Relaxed structures: AlVAs2I2

A uniaxial stress strained AlVAs2I2 along [010]. Positive strain is tensile. Indices refer to the conventional cell of the ordered crystal (Cm). The atoms and the rest of the lattice relaxed, so that the only stress is the imposed one.

AlVAs2I2 (Cm), -1.5% uniaxial strain along [010], spin-polarized, relaxed in PBE+D3(BJ) (VASP):
{"group": "Cm", "cell": {"a": 15.065, "b": 3.636, "c": 6.041, "beta": 111.32}, "sites": [["Al", "2a", 0.4846, 0.5, 0.2226], ["As", "2a", 0.1012, 0, 0.8279], ["As", "2a", 0.4339, 0.5, 0.5681], ["I", "2a", 0.1417, 0.5, 0.3545], ["I", "2a", 0.3347, 0, 0.969], ["V", "2a", 0.0049, 0.5, 0.8915]]}

AlVAs2I2 (Cm), -3% uniaxial strain along [010], spin-polarized, relaxed in PBE+D3(BJ) (VASP):
{"group": "Cm", "cell": {"a": 14.962, "b": 3.581, "c": 6.044, "beta": 110.3}, "sites": [["Al", "2a", 0.4847, 0.5, 0.2252], ["As", "2a", 0.1014, 0, 0.8199], ["As", "2a", 0.4331, 0.5, 0.5713], ["I", "2a", 0.1433, 0.5, 0.3481], ["I", "2a", 0.3339, 0, 0.9761], ["V", "2a", 0.0046, 0.5, 0.893]]}

AlVAs2I2 (Cm), -4.5% uniaxial strain along [010], spin-polarized, relaxed in PBE+D3(BJ) (VASP):
{"group": "Cm", "cell": {"a": 14.879, "b": 3.525, "c": 6.035, "beta": 109.49}, "sites": [["Al", "2a", 0.015, 0, 0.7711], ["As", "2a", 0.0684, 0, 0.426], ["As", "2a", 0.3989, 0.5, 0.1894], ["I", "2a", 0.1675, 0.5, 0.02], ["I", "2a", 0.3538, 0, 0.6571], ["V", "2a", 0.4953, 0, 0.1027]]}

AlVAs2I2 (Cm), -4.5% uniaxial strain along [010], other dimensions held, spin-polarized, relaxed in PBE+D3(BJ) (VASP):
{"group": "Cm", "cell": {"a": 15.085, "b": 3.525, "c": 6.028, "beta": 111.61}, "sites": [["Al", "2a", 0.0151, 0, 0.7733], ["As", "2a", 0.068, 0, 0.4326], ["As", "2a", 0.3986, 0.5, 0.1786], ["I", "2a", 0.1675, 0.5, 0.0348], ["I", "2a", 0.3542, 0, 0.6441], ["V", "2a", 0.4955, 0, 0.1029]]}
